Relaxed structures: AlAs

In AlAs, one As atom in 27 was replaced by Sn or Sb. All runs used one cell of 54 atoms, in which the atoms and the lattice relaxed.

Sb substituting for As in AlAs (F-43m), 1 in 27, relaxed in PBE (VASP):
{"group": "F-43m", "cell": {"a": 17.254}, "sites": [["Al", "4c", 0.25, 0.25, 0.25], ["Al", "16e", 0.0835, 0.0835, 0.5835], ["Al", "16e", 0.0877, 0.0877, 0.9123], ["Al", "24g", 0.0832, 0.25, 0.75], ["Al", "48h", 0.0832, 0.0832, 0.2502], ["As", "16e", 0.1667, 0.1667, 0.3333], ["As", "16e", 0.1668, 0.1668, 0.6668], ["As", "24f", 0, 0, 0.3335], ["As", "48h", 0.0003, 0.1677, 0.1677], ["Sb", "4a", 0, 0, 0]]}
